Crystal record: Cr2RuB2 (Cmcm)

The starting structure is that of Cr2IrB2 (Cmcm), with Ir replaced by Ru.

Method
VASP relaxed the atoms and the lattice in PBE, with PBE PAW potentials (B, Cr_pv, Ru_pv), a 520 eV cutoff, Gaussian smearing of 0.1 eV and 10×10×2 k-points along the computed cell's own vectors. The spins are collinear and spin–orbit coupling is left out, so no moment has an orbital part. An atom's moment is the part within a sphere round it, so the atoms' moments needn't add up to the cell's. In a test, such moments on V to Ni lay typically 0.2 to 0.4 μB from measured ordered moments. In a test, a search of spin orders like the one below ended with antiparallel spins for three in four known antiferromagnets, and with parallel ones for seven in eight ferromagnets.

Computing times, on virtual CPUs of a shared Intel Xeon server
Method | k-points | Work | Runs | Total CPU time
PBE (VASP) | 10×10×2 | 1 cell of 20 atoms, relaxed | 4 | 5.4 h
A total includes any relaxation, mostly from another method's geometry, and further runs for band edges, spin states, other properties or references, whose cells and meshes can differ.

The PBE formation energy is against the pure elements, each relaxed by the same method, and has no fitted corrections. In a test on known compounds, such values lay typically 0.05 eV per atom from measured enthalpies, and over 0.18 in one case of ten. It doesn't show whether the crystal is stable against other compounds.

Results
Net spin moment of the 20-atom cell: PBE gives 1.92 μB
Formation energy: PBE gives −0.369 eV/atom
Volume: PBE gives 9.58 Å³ per atom

In PBE the state given has parallel spins, and no gap or one of under 0.1 eV. Its spins started with sizes of 3 μB on Cr. The crystal was first relaxed from a start with parallel spins, and one other pattern of signs was then tried at that geometry. The first state is the one given. The other had antiparallel spins that cancel, and lay within 1 meV per atom of Cr of it, above or below. So small a difference leaves the true order open. The relaxation kept the symmetry of the atoms and their starting spins. Any distortions of under 0.02 Å were then averaged out.

Structure
The crystal is orthorhombic, Cmcm (No. 63), with a = 2.895 Å, b = 9.987 Å, c = 13.249 Å. These and the sites are of the conventional cell, and the computed one has 20 atoms.

Element | Site | Position | Spin moment in PBE (μB)
B | 8f | 0, 0.1997, 0.1290 | 0.00
B | 8f | 0, 0.3653, 0.1811 | −0.01
Cr | 8f | 0, 0.1713, 0.5582 | 0.05
Cr | 4c | 0, 0.0020, 1/4 | 0.81
Cr | 4c | 0, 0.7306, 1/4 | 0.03
Ru | 8f | 0, 0.5554, 0.0883 | 0.01